Trigonal WTaTe4 from first principles

This crystal was derived from WMoS4 (R3m; itself made from MoS2 by substitution) by replacing S by Te, then replacing Mo by Ta.

The geometry is from r2SCAN+rVV10 (our DFT code, 500 eV cutoff) under symmetry constraints. Values from rVV10 (our DFT code) follow a separate relaxation.

Computing times, on virtual CPUs of a shared AMD EPYC server
Method | k-points | One run
r2SCAN+rVV10 (our DFT code) | 12×12×12 | 2.5 min on 2 CPUs
r2SCAN+rVV10 (VASP) | 12×12×12 | not given
rVV10 (our DFT code) | 12×12×12 | 3.3 min on 1 CPU
TM (VASP) | 12×12×12 | not given
r2SCAN (our DFT code) | 12×12×12 | 2.7 min on 1 CPU
One run is the wall time to compute the 6-atom cell from scratch, at fixed geometry with those k-points, plus any analysis of its bands, orbitals and charges, which differs between methods.

The density of states is a broadened average over interpolated bands, and can be 20% or more from the value at the Fermi level itself.

data_WTaTe4
_symmetry_space_group_name_H-M 'R3m'
_symmetry_Int_Tables_number 160
_cell_length_a 3.617
_cell_length_b 3.617
_cell_length_c 42.132
_cell_angle_alpha 90
_cell_angle_beta 90
_cell_angle_gamma 120
loop_
_atom_site_label
_atom_site_fract_x
_atom_site_fract_y
_atom_site_fract_z
Te1 0 0 0.7098
Te2 0 0 0.6227
Te3 0 0 0.2088
Te4 0 0 0.1249
Ta1 0 0 0.9995
W1 0 0 0.5002

Method | Formation energy (eV/atom) | Volume per atom (Å³) | Density of states at E_F (states/eV per atom)
r2SCAN+rVV10 | −0.227 | 26.53 | 0.48
rVV10 | −0.098 | 27.38 | 0.54

It has no band gap in r2SCAN+rVV10, and the states at the Fermi level are mainly Ta d and Te p.